Relaxed structures: Ti5In

Biaxial strain was applied to Ti5In in the (0001) plane. Positive strain is tensile. The atoms and the rest of the lattice relaxed, so that the only stress is the imposed one.

Ti5In (P-62m), relaxed in HSE06:
{"group": "P-62m", "cell": {"a": 5.086, "c": 4.743}, "sites": [["In", "1a", 0, 0, 0], ["Ti", "2c", "1/3", "2/3", 0], ["Ti", "3g", 0, 0.6712, 0.5]]}

Ti5In (P-62m), -1% biaxial strain in the (0001) plane, relaxed in r2SCAN:
{"group": "P-62m", "cell": {"a": 5.048, "c": 4.787}, "sites": [["In", "1a", 0, 0, 0], ["Ti", "2c", "1/3", "2/3", 0], ["Ti", "3g", 0, 0.6715, 0.5]]}

Ti5In (P-62m), -1% biaxial strain in the (0001) plane, relaxed in PBEsol:
{"group": "P-62m", "cell": {"a": 4.993, "c": 4.752}, "sites": [["In", "1a", 0, 0, 0], ["Ti", "2c", "1/3", "2/3", 0], ["Ti", "3g", 0, 0.6697, 0.5]]}

Ti5In (P-62m), -1% biaxial strain in the (0001) plane, relaxed in HSE06:
{"group": "P-62m", "cell": {"a": 5.035, "c": 4.77}, "sites": [["In", "1a", 0, 0, 0], ["Ti", "2c", "1/3", "2/3", 0], ["Ti", "3g", 0, 0.6716, 0.5]]}

Ti5In (P-62m), -0.5% biaxial strain in the (0001) plane, relaxed in r2SCAN:
{"group": "P-62m", "cell": {"a": 5.074, "c": 4.773}, "sites": [["In", "1a", 0, 0, 0], ["Ti", "2c", "1/3", "2/3", 0], ["Ti", "3g", 0, 0.6713, 0.5]]}

Ti5In (P-62m), -0.5% biaxial strain in the (0001) plane, relaxed in PBEsol:
{"group": "P-62m", "cell": {"a": 5.018, "c": 4.735}, "sites": [["In", "1a", 0, 0, 0], ["Ti", "2c", "1/3", "2/3", 0], ["Ti", "3g", 0, 0.6696, 0.5]]}

Ti5In (P-62m), -0.5% biaxial strain in the (0001) plane, relaxed in HSE06:
{"group": "P-62m", "cell": {"a": 5.061, "c": 4.756}, "sites": [["In", "1a", 0, 0, 0], ["Ti", "2c", "1/3", "2/3", 0], ["Ti", "3g", 0, 0.6714, 0.5]]}

Ti5In (P-62m), +0.5% biaxial strain in the (0001) plane, relaxed in r2SCAN:
{"group": "P-62m", "cell": {"a": 5.125, "c": 4.743}, "sites": [["In", "1a", 0, 0, 0], ["Ti", "2c", "1/3", "2/3", 0], ["Ti", "3g", 0, 0.671, 0.5]]}

Ti5In (P-62m), +0.5% biaxial strain in the (0001) plane, relaxed in PBEsol:
{"group": "P-62m", "cell": {"a": 5.068, "c": 4.702}, "sites": [["In", "1a", 0, 0, 0], ["Ti", "2c", "1/3", "2/3", 0], ["Ti", "3g", 0, 0.6692, 0.5]]}

Ti5In (P-62m), +0.5% biaxial strain in the (0001) plane, relaxed in HSE06:
{"group": "P-62m", "cell": {"a": 5.112, "c": 4.73}, "sites": [["In", "1a", 0, 0, 0], ["Ti", "2c", "1/3", "2/3", 0], ["Ti", "3g", 0, 0.6709, 0.5]]}

Ti5In (P-62m), +1% biaxial strain in the (0001) plane, relaxed in r2SCAN:
{"group": "P-62m", "cell": {"a": 5.15, "c": 4.728}, "sites": [["In", "1a", 0, 0, 0], ["Ti", "2c", "1/3", "2/3", 0], ["Ti", "3g", 0, 0.6708, 0.5]]}

Ti5In (P-62m), +1% biaxial strain in the (0001) plane, relaxed in PBEsol:
{"group": "P-62m", "cell": {"a": 5.094, "c": 4.685}, "sites": [["In", "1a", 0, 0, 0], ["Ti", "2c", "1/3", "2/3", 0], ["Ti", "3g", 0, 0.669, 0.5]]}

Ti5In (P-62m), +1% biaxial strain in the (0001) plane, relaxed in HSE06:
{"group": "P-62m", "cell": {"a": 5.137, "c": 4.716}, "sites": [["In", "1a", 0, 0, 0], ["Ti", "2c", "1/3", "2/3", 0], ["Ti", "3g", 0, 0.6707, 0.5]]}

Ti5In (P-62m), +1% biaxial strain in the (0001) plane, other dimensions held, relaxed in r2SCAN:
{"group": "P-62m", "cell": {"a": 5.15, "c": 4.758}, "sites": [["In", "1a", 0, 0, 0], ["Ti", "2c", "1/3", "2/3", 0], ["Ti", "3g", 0, 0.671, 0.5]]}

Ti5In (P-62m), +1% biaxial strain in the (0001) plane, other dimensions held, relaxed in PBEsol:
{"group": "P-62m", "cell": {"a": 5.094, "c": 4.719}, "sites": [["In", "1a", 0, 0, 0], ["Ti", "2c", "1/3", "2/3", 0], ["Ti", "3g", 0, 0.6692, 0.5]]}

Ti5In (P-62m), +1% biaxial strain in the (0001) plane, other dimensions held, relaxed in HSE06:
{"group": "P-62m", "cell": {"a": 5.137, "c": 4.743}, "sites": [["In", "1a", 0, 0, 0], ["Ti", "2c", "1/3", "2/3", 0], ["Ti", "3g", 0, 0.6709, 0.5]]}
